Relaxed structures: Ti3Sn

In Ti3Sn, one Ti atom in 27 (site 1 of 2) was replaced by Mg, V or Nb. All runs used one cell of 36 atoms, in which the atoms and the lattice relaxed.

Ti3Sn (I4/mmm), relaxed in HSE06:
{"group": "I4/mmm", "cell": {"a": 4.029, "c": 8.772}, "sites": [["Sn", "2b", 0, 0, 0.5], ["Ti", "2a", 0, 0, 0], ["Ti", "4d", 0, 0.5, 0.25]]}

Mg substituting for Ti (site 1 of 2) in Ti3Sn (I4/mmm), 1 in 27, relaxed in r2SCAN:
{"group": "I4/mmm", "cell": {"a": 12.164, "c": 8.763}, "sites": [["Mg", "2a", 0, 0, 0], ["Sn", "2b", 0, 0, 0.5], ["Sn", "8h", 0.1673, 0.1673, 0], ["Sn", "8j", 0, 0.3324, 0.5], ["Ti", "4d", 0, 0.5, 0.25], ["Ti", "8h", 0.1657, 0.1657, 0.5], ["Ti", "8i", 0, 0.3364, 0], ["Ti", "16k", 0.1664, 0.3336, 0.25], ["Ti", "16n", 0, 0.1687, 0.2516]]}

Mg substituting for Ti (site 1 of 2) in Ti3Sn (I4/mmm), 1 in 27, relaxed in PBEsol:
{"group": "I4/mmm", "cell": {"a": 12.056, "c": 8.679}, "sites": [["Mg", "2a", 0, 0, 0], ["Sn", "2b", 0, 0, 0.5], ["Sn", "8h", 0.1674, 0.1674, 0], ["Sn", "8j", 0, 0.3324, 0.5], ["Ti", "4d", 0, 0.5, 0.25], ["Ti", "8h", 0.1657, 0.1657, 0.5], ["Ti", "8i", 0, 0.3361, 0], ["Ti", "16k", 0.1664, 0.3336, 0.25], ["Ti", "16n", 0, 0.1688, 0.2516]]}

Mg substituting for Ti (site 1 of 2) in Ti3Sn (I4/mmm), 1 in 27, relaxed in HSE06:
{"group": "I4/mmm", "cell": {"a": 12.124, "c": 8.75}, "sites": [["Mg", "2a", 0, 0, 0], ["Sn", "2b", 0, 0, 0.5], ["Sn", "8h", 0.1677, 0.1677, 0], ["Sn", "8j", 0, 0.3325, 0.5], ["Ti", "4d", 0, 0.5, 0.25], ["Ti", "8h", 0.1652, 0.1652, 0.5], ["Ti", "8i", 0, 0.3365, 0], ["Ti", "16k", 0.1661, 0.3339, 0.25], ["Ti", "16n", 0, 0.1689, 0.2517]]}

V substituting for Ti (site 1 of 2) in Ti3Sn (I4/mmm), 1 in 27, spin-polarized, relaxed in r2SCAN (doubtful: the cells may be in different spin or electronic states, so their differences needn't come from the stated change):
{"group": "I4/mmm", "cell": {"a": 12.18, "c": 8.751}, "sites": [["Sn", "2b", 0, 0, 0.5], ["Sn", "8h", 0.1662, 0.1662, 0], ["Sn", "8j", 0, 0.3316, 0.5], ["Ti", "4d", 0, 0.5, 0.25], ["Ti", "8h", 0.1662, 0.1662, 0.5], ["Ti", "8i", 0, 0.337, 0], ["Ti", "16k", 0.1671, 0.3329, 0.25], ["Ti", "16n", 0, 0.1658, 0.2472], ["V", "2a", 0, 0, 0]]}

V substituting for Ti (site 1 of 2) in Ti3Sn (I4/mmm), 1 in 27, spin-polarized, relaxed in PBEsol:
{"group": "I4/mmm", "cell": {"a": 12.013, "c": 8.665}, "sites": [["Sn", "2b", 0, 0, 0.5], ["Sn", "8h", 0.1657, 0.1657, 0], ["Sn", "8j", 0, 0.3316, 0.5], ["Ti", "4d", 0, 0.5, 0.25], ["Ti", "8h", 0.1665, 0.1665, 0.5], ["Ti", "8i", 0, 0.3361, 0], ["Ti", "16k", 0.1668, 0.3332, 0.25], ["Ti", "16n", 0, 0.166, 0.247], ["V", "2a", 0, 0, 0]]}

V substituting for Ti (site 1 of 2) in Ti3Sn (I4/mmm), 1 in 27, spin-polarized, relaxed in HSE06 (doubtful):
{"group": "I4/mmm", "cell": {"a": 12.191, "c": 8.773}, "sites": [["Sn", "2b", 0, 0, 0.5], ["Sn", "8h", 0.1662, 0.1662, 0], ["Sn", "8j", 0, 0.3322, 0.5], ["Ti", "4d", 0, 0.5, 0.25], ["Ti", "8h", 0.166, 0.166, 0.5], ["Ti", "8i", 0, 0.336, 0], ["Ti", "16k", 0.167, 0.333, 0.25], ["Ti", "16n", 0, 0.1662, 0.2479], ["V", "2a", 0, 0, 0]]}

Nb substituting for Ti (site 1 of 2) in Ti3Sn (I4/mmm), 1 in 27, relaxed in r2SCAN:
{"group": "I4/mmm", "cell": {"a": 12.145, "c": 8.778}, "sites": [["Nb", "2a", 0, 0, 0], ["Sn", "2b", 0, 0, 0.5], ["Sn", "8h", 0.1686, 0.1686, 0], ["Sn", "8j", 0, 0.3336, 0.5], ["Ti", "4d", 0, 0.5, 0.25], ["Ti", "8h", 0.166, 0.166, 0.5], ["Ti", "8i", 0, 0.332, 0], ["Ti", "16k", 0.1663, 0.3337, 0.25], ["Ti", "16n", 0, 0.1676, 0.2492]]}

Nb substituting for Ti (site 1 of 2) in Ti3Sn (I4/mmm), 1 in 27, relaxed in PBEsol:
{"group": "I4/mmm", "cell": {"a": 12.029, "c": 8.702}, "sites": [["Nb", "2a", 0, 0, 0], ["Sn", "2b", 0, 0, 0.5], ["Sn", "8h", 0.1687, 0.1687, 0], ["Sn", "8j", 0, 0.3334, 0.5], ["Ti", "4d", 0, 0.5, 0.25], ["Ti", "8h", 0.1659, 0.1659, 0.5], ["Ti", "8i", 0, 0.3325, 0], ["Ti", "16k", 0.1665, 0.3335, 0.25], ["Ti", "16n", 0, 0.1674, 0.2487]]}

Nb substituting for Ti (site 1 of 2) in Ti3Sn (I4/mmm), 1 in 27, relaxed in HSE06:
{"group": "I4/mmm", "cell": {"a": 12.117, "c": 8.751}, "sites": [["Nb", "2a", 0, 0, 0], ["Sn", "2b", 0, 0, 0.5], ["Sn", "8h", 0.1683, 0.1683, 0], ["Sn", "8j", 0, 0.334, 0.5], ["Ti", "4d", 0, 0.5, 0.25], ["Ti", "8h", 0.1665, 0.1665, 0.5], ["Ti", "8i", 0, 0.3308, 0], ["Ti", "16k", 0.1659, 0.3341, 0.25], ["Ti", "16n", 0, 0.1685, 0.2502]]}
